Trigonal Rh6Al6Si2Ge from first principles

This crystal was modelled from Co2Al2Si (P-3m1) by replacing Co by Rh, then replacing 33.3% of the Si by Ge in an ordered pattern.

How was it computed?
The geometry is from r2SCAN (our DFT code, 500 eV cutoff) under symmetry constraints. Values from the hybrid HSE06 (our DFT code), PBEsol (our DFT code) and the machine-learned potential PET-MAD-S 1.6 follow a separate relaxation.

Computing times, on virtual CPUs of a shared AMD EPYC server
Method | k-points | One run
r2SCAN (our DFT code) | 6×6×6 | 82 s on 1 CPU
r2SCAN (VASP) | 6×6×6 | not given
PBEsol (our DFT code) | 6×6×6 | 66 s on 1 CPU
MS0 (VASP) | 6×6×6 | not given
r2SCAN+D3(BJ)-ATM (our DFT code) | 6×6×6 | 1.8 min on 4 CPUs
HISS (our DFT code) | 6×6×6 | 66 s on 8 CPUs
HSE06 (our DFT code) | 6×6×6 | 59 s on 8 CPUs
PET-MAD-S 1.6 | n/a | under 1 s on 1 CPU
One run is the wall time to compute the 15-atom cell from scratch, at fixed geometry with those k-points, plus any analysis of its bands, orbitals and charges, which differs between methods.

HSE06 tends to make a metal's bands too wide and its moments too large, so a GGA is often nearer to measurement. The density of states is a broadened average over interpolated bands, and can be 20% or more from the value at the Fermi level itself.

What does the calculation predict?
Property | Method and value
Formation energy (eV/atom) | r2SCAN gives −0.806, HSE06 gives −0.945, PBEsol gives −0.781, PET-MAD-S 1.6 gives −0.822
Volume per atom (Å³) | r2SCAN gives 14.96, HSE06 gives 14.83, PBEsol gives 14.87, PET-MAD-S 1.6 gives 14.91
Bulk modulus (GPa) | PBEsol gives 177, PET-MAD-S 1.6 gives 167
Density of states within 0.4 eV of E_F (states/eV per atom) | r2SCAN gives 0.37, HSE06 gives 0.32, PBEsol gives 0.39
Shear modulus (GPa) | PBEsol gives 76, PET-MAD-S 1.6 gives 73
Debye temperature from elasticity (K) | PBEsol gives 455, PET-MAD-S 1.6 gives 444

It has no band gap in r2SCAN. It has none in HISS or HSE06 either.

What is known of its stability?
At 0 K, PBEsol finds no imaginary vibration at the zone centre.

Where are the atoms?
Trigonal, R-3 (No. 148, hexagonal axes), with a = 7.078 Å, c = 15.516 Å
Al 18f (0.0019, 0.3324, 0.2127)
Ge 3a (0, 0, 0)
Si 6c (0, 0, 1/3)
Rh 18f (0.0002, 0.3369, 0.0502)